Relaxed structures: Ca2ZnSn

Films of Ca2ZnSn with (010) faces were cut to different thicknesses. Each has the bulk's composition, and bare surfaces. Indices refer to the conventional cell of the ordered crystal (Amm2). The in-plane lattice was held at the bulk's, and all atoms relaxed.

The (010) surface of Ca2ZnSn (Amm2), 4.4 Å film, relaxed in PBE (VASP):
8
Lattice="11.6045 0 0 0 4.5629 0 0 0 15.1789" pbc="T T F"
Ca 8.262 0 5.985
Ca 3.231 2.281 6.552
Zn 6.507 2.281 6.833
Sn 5.209 0 7.346
Sn 11.011 0 7.833
Zn 0.705 2.281 8.346
Ca 9.033 2.281 8.627
Ca 2.46 0 9.194

The (010) surface of Ca2ZnSn (Amm2), 6.5 Å film, relaxed in PBE (VASP):
12
Lattice="11.6045 0 0 0 4.5629 0 0 0 17.3579" pbc="T T F"
Ca 4.094 2.281 6.617
Ca 7.505 0 6.658
Sn 10.852 0 6.996
Zn 0.789 2.281 7.005
Ca 1.918 0 8.679
Sn 4.966 0 8.679
Zn 6.649 2.281 8.679
Ca 9.612 2.281 8.679
Sn 10.852 0 10.362
Zn 0.789 2.281 10.352
Ca 7.505 0 10.7
Ca 4.094 2.281 10.74

The (010) surface of Ca2ZnSn (Amm2), 8.7 Å film, relaxed in PBE (VASP):
16
Lattice="11.6045 0 0 0 4.5629 0 0 0 19.5368" pbc="T T F"
Sn 10.979 0 6.489
Ca 7.773 0 6.626
Ca 3.757 2.281 6.578
Zn 0.656 2.281 6.867
Sn 4.959 0 8.306
Zn 6.705 2.281 8.431
Ca 1.591 0 8.887
Ca 9.997 2.281 8.881
Ca 7.393 0 10.65
Ca 4.194 2.281 10.656
Zn 0.903 2.281 11.106
Sn 10.762 0 11.231
Zn 6.459 2.281 12.67
Ca 1.971 0 12.91
Sn 5.177 0 13.048
Ca 9.559 2.281 12.959
